Relaxed structures: VSn3Se8

Biaxial strain was applied to VSn3Se8 in the (0001) plane. Positive strain is tensile. Indices refer to the conventional cell of the ordered crystal (P-3m1). The atoms and the rest of the lattice relaxed, so that the only stress is the imposed one.

VSn3Se8 (P-3m1), spin-polarized, unstable to distortion according to a learned potential, relaxed in rev-vdW-DF2 (VASP):
{"group": "P-3m1", "cell": {"a": 3.788, "c": 23.834}, "sites": [["Se", "2d", "1/3", "2/3", 0.0682], ["Se", "2d", "1/3", "2/3", 0.3288], ["Se", "2d", "1/3", "2/3", 0.5569], ["Se", "2d", "1/3", "2/3", 0.8078], ["Sn", "1a", 0, 0, 0], ["Sn", "2c", 0, 0, 0.2605], ["V", "1b", 0, 0, 0.5]]}

VSn3Se8 (P-3m1), -0.75% biaxial strain in the (0001) plane, spin-polarized, relaxed in rev-vdW-DF2 (VASP):
{"group": "P-3m1", "cell": {"a": 3.759, "c": 24.028}, "sites": [["Se", "2d", "1/3", "2/3", 0.0681], ["Se", "2d", "1/3", "2/3", 0.3285], ["Se", "2d", "1/3", "2/3", 0.5571], ["Se", "2d", "1/3", "2/3", 0.8077], ["Sn", "1a", 0, 0, 0], ["Sn", "2c", 0, 0, 0.2603], ["V", "1b", 0, 0, 0.5]]}

VSn3Se8 (P-3m1), -1.5% biaxial strain in the (0001) plane, spin-polarized, relaxed in rev-vdW-DF2 (VASP):
{"group": "P-3m1", "cell": {"a": 3.731, "c": 24.227}, "sites": [["Se", "2d", "1/3", "2/3", 0.0679], ["Se", "2d", "1/3", "2/3", 0.3281], ["Se", "2d", "1/3", "2/3", 0.5574], ["Se", "2d", "1/3", "2/3", 0.8078], ["Sn", "1a", 0, 0, 0], ["Sn", "2c", 0, 0, 0.2601], ["V", "1b", 0, 0, 0.5]]}

VSn3Se8 (P-3m1), -2.25% biaxial strain in the (0001) plane, spin-polarized, relaxed in rev-vdW-DF2 (VASP):
{"group": "P-3m1", "cell": {"a": 3.702, "c": 24.428}, "sites": [["Se", "2d", "1/3", "2/3", 0.0677], ["Se", "2d", "1/3", "2/3", 0.3274], ["Se", "2d", "1/3", "2/3", 0.5576], ["Se", "2d", "1/3", "2/3", 0.8081], ["Sn", "1a", 0, 0, 0], ["Sn", "2c", 0, 0, 0.2597], ["V", "1b", 0, 0, 0.5]]}

VSn3Se8 (P-3m1), -2.25% biaxial strain in the (0001) plane, other dimensions held, spin-polarized, relaxed in rev-vdW-DF2 (VASP):
{"group": "P-3m1", "cell": {"a": 3.702, "c": 23.835}, "sites": [["Se", "2d", "1/3", "2/3", 0.0692], ["Se", "2d", "1/3", "2/3", 0.3285], ["Se", "2d", "1/3", "2/3", 0.5586], ["Se", "2d", "1/3", "2/3", 0.81], ["Sn", "1a", 0, 0, 0], ["Sn", "2c", 0, 0, 0.2593], ["V", "1b", 0, 0, 0.5]]}
